Relaxed structures: PtCoAl

Films of PtCoAl with (100) faces were cut to different thicknesses. Each has the bulk's composition, and bare surfaces. The in-plane lattice was held at the bulk's, and all atoms relaxed.

PtCoAl (I4mm), spin-polarized, relaxed in PBEsol (Quantum ESPRESSO):
{"group": "I4mm", "cell": {"a": 2.751, "c": 10.104}, "sites": [["Al", "2a", 0, 0, 0.9914], ["Co", "2a", 0, 0, 0.3436], ["Pt", "2a", 0, 0, 0.665]]}

The (100) surface of PtCoAl (I4mm), 4.1 Å film, spin-polarized, relaxed in PBEsol (Quantum ESPRESSO):
9
Lattice="10.1044 0 0 0 2.7514 0 0 0 15.7585" pbc="T T F"
Pt 1.728 1.376 6.274
Al 4.752 1.376 6.543
Co 8.638 1.376 6.826
Al 0.421 0 7.879
Co 3.186 0 7.879
Pt 6.575 0 7.879
Co 8.638 1.376 8.932
Al 4.752 1.376 9.215
Pt 1.728 1.376 9.485

The (100) surface of PtCoAl (I4mm), 5.5 Å film, spin-polarized, relaxed in PBEsol (Quantum ESPRESSO):
12
Lattice="10.1044 0 0 0 2.7514 0 0 0 17.1378" pbc="T T F"
Pt 2.007 1.376 6.525
Al 4.506 1.376 6.55
Co 8.649 1.376 6.7
Pt 6.455 0 7.31
Al 0.339 0 7.818
Co 3.305 0 8.309
Co 8.358 1.376 8.829
Al 5.391 1.376 9.319
Pt 1.403 1.376 9.828
Co 3.597 0 10.438
Pt 7.059 0 10.613
Al 9.558 0 10.587

The (100) surface of PtCoAl (I4mm), 6.9 Å film, spin-polarized, relaxed in PBEsol (Quantum ESPRESSO):
15
Lattice="10.1044 0 0 0 2.7514 0 0 0 18.5171" pbc="T T F"
Al 4.584 1.376 6.247
Pt 2.141 1.376 6.406
Co 8.481 1.376 7.124
Pt 6.36 0 7.366
Al 0.318 0 7.565
Co 3.566 0 8.072
Pt 1.631 1.376 9.259
Al 5.256 1.376 9.259
Co 7.891 1.376 9.259
Co 3.566 0 10.445
Al 0.318 0 10.952
Pt 6.36 0 11.151
Co 8.481 1.376 11.393
Pt 2.141 1.376 12.111
Al 4.584 1.376 12.27
